Relaxed structures: Y4ZnGa3

One point defect at a time was put into Y4ZnGa3: Zn vacancy; Ga vacancy (site 1 of 3); Zn-on-Y antisite (next to 6 Ga and 1 Zn). The perfect cell has 32 atoms. Its lattice was held, and the atoms relaxed.

Y4ZnGa3 (Pmm2), relaxed in r2SCAN:
{"group": "Pmm2", "cell": {"a": 4.105, "b": 4.264, "c": 10.934}, "sites": [["Ga", "1a", 0, 0, 0.2138], ["Ga", "1c", 0.5, 0, 0.0669], ["Ga", "1d", 0.5, 0.5, 0.5633], ["Y", "1a", 0, 0, 0.5], ["Y", "1b", 0, 0.5, 0.0014], ["Y", "1c", 0.5, 0, 0.7806], ["Y", "1d", 0.5, 0.5, 0.28], ["Zn", "1b", 0, 0.5, 0.7137]]}

Y4ZnGa3 (Pmm2), relaxed in PBEsol:
{"group": "Pmm2", "cell": {"a": 4.087, "b": 4.157, "c": 10.877}, "sites": [["Ga", "1a", 0, 0, 0.2139], ["Ga", "1c", 0.5, 0, 0.0668], ["Ga", "1d", 0.5, 0.5, 0.5637], ["Y", "1a", 0, 0, 0.4979], ["Y", "1b", 0, 0.5, 0.9987], ["Y", "1c", 0.5, 0, 0.7828], ["Y", "1d", 0.5, 0.5, 0.2823], ["Zn", "1b", 0, 0.5, 0.7134]]}

Y4ZnGa3 (Pmm2), relaxed in r2SCAN+D3(BJ)-ATM:
{"group": "Pmm2", "cell": {"a": 4.092, "b": 4.241, "c": 10.895}, "sites": [["Ga", "1a", 0, 0, 0.2138], ["Ga", "1c", 0.5, 0, 0.0668], ["Ga", "1d", 0.5, 0.5, 0.5633], ["Y", "1a", 0, 0, 0.4997], ["Y", "1b", 0, 0.5, 0.0007], ["Y", "1c", 0.5, 0, 0.7811], ["Y", "1d", 0.5, 0.5, 0.2805], ["Zn", "1b", 0, 0.5, 0.7138]]}

A neutral Zn vacancy in Y4ZnGa3 (Pmm2), 32-atom cell, relaxed in r2SCAN:
{"group": "Fmm2", "cell": {"a": 8.529, "b": 16.42, "c": 21.868}, "sites": [["Ga", "8b", 0.25, 0.25, 0.106], ["Ga", "8c", 0, 0.1245, 0.7821], ["Ga", "8c", 0, 0.127, 0.2822], ["Ga", "8d", 0.2486, 0, 0.6074], ["Ga", "16e", 0.2497, 0.1245, 0.5325], ["Y", "4a", 0, 0, 0.5037], ["Y", "4a", 0, 0, 0.9987], ["Y", "8b", 0.25, 0.25, 0.2496], ["Y", "8c", 0, 0.1242, 0.1401], ["Y", "8c", 0, 0.1259, 0.6406], ["Y", "8c", 0, 0.2497, 0.5001], ["Y", "8d", 0.2462, 0, 0.2518], ["Y", "16e", 0.2497, 0.1263, 0.8898], ["Zn", "4a", 0, 0, 0.8568], ["Zn", "8c", 0, 0.25, 0.3574]]}

A neutral Zn vacancy in Y4ZnGa3 (Pmm2), 32-atom cell, relaxed in PBEsol:
{"group": "Fmm2", "cell": {"a": 8.314, "b": 16.349, "c": 21.754}, "sites": [["Ga", "8b", 0.25, 0.25, 0.3937], ["Ga", "8c", 0, 0.1244, 0.2175], ["Ga", "8c", 0, 0.1266, 0.7176], ["Ga", "8d", 0.2486, 0, 0.3927], ["Ga", "16e", 0.2497, 0.1247, 0.9674], ["Y", "4a", 0, 0, 0.0023], ["Y", "4a", 0, 0, 0.4979], ["Y", "8b", 0.25, 0.25, 0.2514], ["Y", "8c", 0, 0.124, 0.8588], ["Y", "8c", 0, 0.1255, 0.3583], ["Y", "8c", 0, 0.2497, 0.5015], ["Y", "8d", 0.2463, 0, 0.7492], ["Y", "16e", 0.248, 0.125, 0.6092], ["Zn", "4a", 0, 0, 0.1434], ["Zn", "8c", 0, 0.2494, 0.1428]]}

A neutral Ga vacancy (site 1 of 3) in Y4ZnGa3 (Pmm2), 32-atom cell, relaxed in r2SCAN:
{"group": "Fmm2", "cell": {"a": 8.529, "b": 16.42, "c": 21.868}, "sites": [["Ga", "4a", 0, 0, 0.8576], ["Ga", "8c", 0, 0.1245, 0.7832], ["Ga", "8c", 0, 0.1275, 0.2833], ["Ga", "8c", 0, 0.2494, 0.8573], ["Ga", "16e", 0.2496, 0.1244, 0.5307], ["Y", "4a", 0, 0, 0.5042], ["Y", "4a", 0, 0, 0.9988], ["Y", "8b", 0.25, 0.25, 0.25], ["Y", "8c", 0, 0.1238, 0.1405], ["Y", "8c", 0, 0.1261, 0.6412], ["Y", "8c", 0, 0.2498, 0.4998], ["Y", "8d", 0.2442, 0, 0.2516], ["Y", "16e", 0.2496, 0.1273, 0.3899], ["Zn", "8b", 0.25, 0.25, 0.1053], ["Zn", "8d", 0.2484, 0, 0.6076]]}

A neutral Ga vacancy (site 1 of 3) in Y4ZnGa3 (Pmm2), 32-atom cell, relaxed in PBEsol:
{"group": "Fmm2", "cell": {"a": 8.314, "b": 16.349, "c": 21.754}, "sites": [["Ga", "4a", 0, 0, 0.6422], ["Ga", "8c", 0, 0.1244, 0.7167], ["Ga", "8c", 0, 0.1273, 0.2168], ["Ga", "8c", 0, 0.2487, 0.6426], ["Ga", "16e", 0.2499, 0.1247, 0.4691], ["Y", "4a", 0, 0, 0.5021], ["Y", "4a", 0, 0, 0.9968], ["Y", "8b", 0.25, 0.25, 0.2512], ["Y", "8c", 0, 0.1238, 0.3587], ["Y", "8c", 0, 0.1256, 0.8577], ["Y", "8c", 0, 0.2499, 0.5016], ["Y", "8d", 0.2446, 0, 0.249], ["Y", "16e", 0.2471, 0.1262, 0.1093], ["Zn", "8b", 0.25, 0.25, 0.3945], ["Zn", "8d", 0.2485, 0, 0.8926]]}

A neutral Zn-on-Y antisite (next to 6 Ga and 1 Zn) in Y4ZnGa3 (Pmm2), 32-atom cell, relaxed in r2SCAN:
{"group": "Fmm2", "cell": {"a": 8.529, "b": 16.42, "c": 21.868}, "sites": [["Ga", "8b", 0.25, 0.25, 0.1074], ["Ga", "8c", 0, 0.1255, 0.7826], ["Ga", "8c", 0, 0.1258, 0.2827], ["Ga", "8d", 0.247, 0, 0.607], ["Ga", "16e", 0.2483, 0.1241, 0.0332], ["Y", "4a", 0, 0, 0.5018], ["Y", "8b", 0.25, 0.25, 0.2508], ["Y", "8c", 0, 0.1246, 0.6404], ["Y", "8c", 0, 0.1248, 0.1383], ["Y", "8c", 0, 0.2464, 0.4993], ["Y", "8d", 0.2455, 0, 0.251], ["Y", "16e", 0.2455, 0.1234, 0.8919], ["Zn", "4a", 0, 0, 0.3585], ["Zn", "4a", 0, 0, 0.8546], ["Zn", "4a", 0, 0, 0.9905], ["Zn", "8c", 0, 0.249, 0.3572]]}

A neutral Zn-on-Y antisite (next to 6 Ga and 1 Zn) in Y4ZnGa3 (Pmm2), 32-atom cell, relaxed in PBEsol:
{"group": "Fmm2", "cell": {"a": 8.314, "b": 16.349, "c": 21.754}, "sites": [["Ga", "8b", 0.25, 0.25, 0.3928], ["Ga", "8c", 0, 0.1257, 0.2177], ["Ga", "8c", 0, 0.1259, 0.7167], ["Ga", "8d", 0.2467, 0, 0.3924], ["Ga", "16e", 0.2439, 0.1231, 0.9672], ["Y", "4a", 0, 0, 0.4995], ["Y", "8b", 0.25, 0.25, 0.2507], ["Y", "8c", 0, 0.1243, 0.3588], ["Y", "8c", 0, 0.1259, 0.8599], ["Y", "8c", 0, 0.244, 0.5019], ["Y", "8d", 0.2452, 0, 0.7502], ["Y", "16e", 0.2446, 0.123, 0.1071], ["Zn", "4a", 0, 0, 0.0088], ["Zn", "4a", 0, 0, 0.146], ["Zn", "4a", 0, 0, 0.6416], ["Zn", "8c", 0, 0.249, 0.6427]]}

A neutral Zn-on-Y antisite (next to 6 Ga and 1 Zn) in Y4ZnGa3 (Pmm2), 32-atom cell, relaxed in r2SCAN+D3(BJ)-ATM:
{"group": "Fmm2", "cell": {"a": 8.482, "b": 16.37, "c": 21.79}, "sites": [["Ga", "8b", 0.25, 0.25, 0.3926], ["Ga", "8c", 0, 0.1254, 0.2173], ["Ga", "8c", 0, 0.1258, 0.7173], ["Ga", "8d", 0.2472, 0, 0.3931], ["Ga", "16e", 0.2476, 0.1239, 0.9669], ["Y", "4a", 0, 0, 0.4986], ["Y", "8b", 0.25, 0.25, 0.2494], ["Y", "8c", 0, 0.1245, 0.3594], ["Y", "8c", 0, 0.1249, 0.8614], ["Y", "8c", 0, 0.2461, 0.501], ["Y", "8d", 0.2457, 0, 0.7493], ["Y", "16e", 0.2454, 0.1234, 0.1079], ["Zn", "4a", 0, 0, 0.0089], ["Zn", "4a", 0, 0, 0.145], ["Zn", "4a", 0, 0, 0.6416], ["Zn", "8c", 0, 0.2489, 0.6428]]}
